Computed properties of Co2Pt2SiGe (Pm)

This crystal was built from Co2Ni2SiGe (Pm; itself made from Ni2Si by substitution) by replacing Ni by Pt.

We optimised the atoms and lattice with plane-wave PBE, keeping the symmetry. For comparison we relaxed it with the machine-learned potential PET-OMat-S and r2SCAN.

Computing times, on virtual CPUs of a shared Intel Xeon (Granite Rapids) server
Method | k-points | One run
PBE | 6×8×5 | 91 s on 16 CPUs
r2SCAN | 6×8×5 | 5.1 min on 16 CPUs
PET-OMat-S | n/a | under 1 s on 1 CPU
One run is the wall time to compute the 12-atom cell from scratch, at fixed geometry with those k-points, plus any analysis of its bands, orbitals and charges, which differs between methods.

Bulk Co2Pt2SiGe was computed with parallel spins. At its relaxed geometry under PBE, the lower of two antiparallel starts ends within 15 meV per magnetic atom, so the true order is left open.

data_Co2Pt2SiGe
_symmetry_space_group_name_H-M 'Pm'
_symmetry_Int_Tables_number 6
_cell_length_a 5.473
_cell_length_b 3.831
_cell_length_c 7.594
_cell_angle_alpha 90
_cell_angle_beta 90.76
_cell_angle_gamma 90
loop_
_atom_site_label
_atom_site_fract_x
_atom_site_fract_y
_atom_site_fract_z
Si1 0.7125 0 0.3669
Si2 0.7556 0.5 0.8925
Co1 0.5324 0 0.7245
Co2 0.4766 0.5 0.2894
Co3 0.6604 0 0.0587
Co4 0.3532 0.5 0.9377
Pt1 0.0282 0 0.812
Pt2 0.9521 0.5 0.1868
Pt3 0.1716 0 0.4336
Pt4 0.8017 0.5 0.5659
Ge1 0.3047 0.5 0.624
Ge2 0.2511 0 0.108

Formation energy (eV/atom): PBE gives −0.353, PET-OMat-S gives −0.362
Spin moment per atom (μB): PBE gives 0.19, r2SCAN gives 0.41
Volume per atom (Å³): PBE gives 13.27, PET-OMat-S gives 13.25
Bulk modulus (GPa): PET-OMat-S gives 184

It has no band gap in PBE, and the states at the Fermi level are mainly Co d.

At 0 K, PET-OMat-S finds no imaginary vibration in a supercell of 48 atoms.